Computed properties of BaSrGe2Se4 (P2/m)

BaSrGe2Se4 was modelled from BaSrSn2Se4 (P2/m) by replacing Sn by Ge.

VASP relaxed the cell in r2SCAN, with PBE PAW potentials (Ge_d, Se, Sr_sv, Ba_sv_GW), a 520 eV cutoff, Gaussian smearing of 0.02 eV. That geometry also served for the hybrid HSE06 (VASP). A copy was also relaxed with PBEsol (VASP).

Computing times, on virtual CPUs of a shared Intel Xeon server
Method | k-points | One run
r2SCAN (VASP) | 4×6×3 | not given
PBEsol (VASP) | 4×6×3 | not given
GLLB-SC (GPAW) | 4×6×3 | 2.3 min on 2 CPUs
TASK (GPAW) | 4×6×3 | 3.3 min on 2 CPUs
HSE06 (VASP) | 2×4×2 | not given
One run is the wall time to compute the 8-atom cell from scratch, at fixed geometry with those k-points, plus any analysis of its bands, orbitals and charges, which differs between methods. Semilocal runs correct the energies, forces and stresses of HSE06 (VASP) for a coarse k-mesh, and a single run's time leaves them out.

A machine-learned potential finds that this structure, once disturbed, distorts and gains at least 24 meV per atom. The HSE06 k-mesh is coarse, which can put its gap about 0.05 eV off.

The crystal is monoclinic (P2/m). Its primitive cell in POSCAR format:
BaSrGe2Se4
1.0
7.4521 0 0.004
0 4.2946 0
-2.4761 0 7.0272
Se Sr Ge Ba
4 1 2 1
Direct
0.2481 0 0.7226
0.7519 0 0.2774
0.2681 0.5 0.2816
0.7319 0.5 0.7184
0.5 0.5 0
0 0.5 0.5
0.5 0 0.5
0 0 0

Property | Method and value
Band gap (eV) | r2SCAN gives 1.40, HSE06 gives 1.78, PBEsol gives 1.08
Formation energy (eV/atom) | r2SCAN gives −1.143, PBEsol gives −1.047
Volume per atom (Å³) | r2SCAN gives 28.12, PBEsol gives 27.07
Bulk modulus (GPa) | r2SCAN gives 49, PBEsol gives 52
Harmonic-mean electron mass (m_e) | r2SCAN gives 0.250, HSE06 gives 0.245, PBEsol gives 0.218
Shear modulus (GPa) | r2SCAN gives 29, PBEsol gives 29

In r2SCAN the gap is indirect; the valence edge is mainly Se p and Ge s; the conduction edge is mainly Ge p and Se s. The hybrid DD-PBE0 in the program VASP has no result, as it needs a permittivity, and no sound one was reached.

At 0 K, PBEsol finds it unstable, with imaginary vibration at the zone centre (down to 45i cm⁻¹).